Relaxed structures: CaCd2P2

Biaxial strain was applied to CaCd2P2 in the (0001) plane. Positive strain is tensile. The atoms and the rest of the lattice relaxed, so that the only stress is the imposed one.

CaCd2P2 (P-3m1), relaxed in LDA (GPAW):
{"group": "P-3m1", "cell": {"a": 4.198, "c": 6.839}, "sites": [["Ca", "1a", 0, 0, 0], ["Cd", "2d", "1/3", "2/3", 0.6381], ["P", "2d", "1/3", "2/3", 0.2383]]}

CaCd2P2 (P-3m1), relaxed in PBE+D4 (CP2K):
{"group": "P-3m1", "cell": {"a": 4.282, "c": 6.984}, "sites": [["Ca", "1a", 0, 0, 0], ["Cd", "2d", "1/3", "2/3", 0.637], ["P", "2d", "1/3", "2/3", 0.2365]]}

CaCd2P2 (P-3m1), -1.2% biaxial strain in the (0001) plane, relaxed in PBEsol (VASP):
{"group": "P-3m1", "cell": {"a": 4.201, "c": 6.99}, "sites": [["Ca", "1a", 0, 0, 0], ["Cd", "2d", "1/3", "2/3", 0.6365], ["P", "2d", "1/3", "2/3", 0.238]]}

CaCd2P2 (P-3m1), -1.2% biaxial strain in the (0001) plane, relaxed in LDA (GPAW):
{"group": "P-3m1", "cell": {"a": 4.148, "c": 6.899}, "sites": [["Ca", "1a", 0, 0, 0], ["Cd", "2d", "1/3", "2/3", 0.6363], ["P", "2d", "1/3", "2/3", 0.238]]}

CaCd2P2 (P-3m1), -1.2% biaxial strain in the (0001) plane, relaxed in PBE+D4 (CP2K):
{"group": "P-3m1", "cell": {"a": 4.23, "c": 7.042}, "sites": [["Ca", "1a", 0, 0, 0], ["Cd", "2d", "1/3", "2/3", 0.6354], ["P", "2d", "1/3", "2/3", 0.2361]]}

CaCd2P2 (P-3m1), +1.2% biaxial strain in the (0001) plane, relaxed in PBEsol (VASP):
{"group": "P-3m1", "cell": {"a": 4.303, "c": 6.873}, "sites": [["Ca", "1a", 0, 0, 0], ["Cd", "2d", "1/3", "2/3", 0.6396], ["P", "2d", "1/3", "2/3", 0.2385]]}

CaCd2P2 (P-3m1), +1.2% biaxial strain in the (0001) plane, relaxed in LDA (GPAW):
{"group": "P-3m1", "cell": {"a": 4.248, "c": 6.781}, "sites": [["Ca", "1a", 0, 0, 0], ["Cd", "2d", "1/3", "2/3", 0.6399], ["P", "2d", "1/3", "2/3", 0.2386]]}

CaCd2P2 (P-3m1), +1.2% biaxial strain in the (0001) plane, relaxed in PBE+D4 (CP2K):
{"group": "P-3m1", "cell": {"a": 4.333, "c": 6.928}, "sites": [["Ca", "1a", 0, 0, 0], ["Cd", "2d", "1/3", "2/3", 0.6383], ["P", "2d", "1/3", "2/3", 0.2368]]}

CaCd2P2 (P-3m1), +2.4% biaxial strain in the (0001) plane, relaxed in PBEsol (VASP):
{"group": "P-3m1", "cell": {"a": 4.354, "c": 6.816}, "sites": [["Ca", "1a", 0, 0, 0], ["Cd", "2d", "1/3", "2/3", 0.641], ["P", "2d", "1/3", "2/3", 0.2386]]}

CaCd2P2 (P-3m1), +2.4% biaxial strain in the (0001) plane, relaxed in LDA (GPAW):
{"group": "P-3m1", "cell": {"a": 4.299, "c": 6.723}, "sites": [["Ca", "1a", 0, 0, 0], ["Cd", "2d", "1/3", "2/3", 0.6416], ["P", "2d", "1/3", "2/3", 0.2387]]}

CaCd2P2 (P-3m1), +2.4% biaxial strain in the (0001) plane, relaxed in PBE+D4 (CP2K):
{"group": "P-3m1", "cell": {"a": 4.385, "c": 6.873}, "sites": [["Ca", "1a", 0, 0, 0], ["Cd", "2d", "1/3", "2/3", 0.6396], ["P", "2d", "1/3", "2/3", 0.237]]}

CaCd2P2 (P-3m1), +2.4% biaxial strain in the (0001) plane, other dimensions held, relaxed in PBEsol (VASP):
{"group": "P-3m1", "cell": {"a": 4.354, "c": 6.93}, "sites": [["Ca", "1a", 0, 0, 0], ["Cd", "2d", "1/3", "2/3", 0.6397], ["P", "2d", "1/3", "2/3", 0.2405]]}

CaCd2P2 (P-3m1), +2.4% biaxial strain in the (0001) plane, other dimensions held, relaxed in LDA (GPAW):
{"group": "P-3m1", "cell": {"a": 4.299, "c": 6.839}, "sites": [["Ca", "1a", 0, 0, 0], ["Cd", "2d", "1/3", "2/3", 0.6401], ["P", "2d", "1/3", "2/3", 0.2407]]}

CaCd2P2 (P-3m1), +2.4% biaxial strain in the (0001) plane, other dimensions held, relaxed in PBE+D4 (CP2K):
{"group": "P-3m1", "cell": {"a": 4.385, "c": 6.984}, "sites": [["Ca", "1a", 0, 0, 0], ["Cd", "2d", "1/3", "2/3", 0.6385], ["P", "2d", "1/3", "2/3", 0.2386]]}
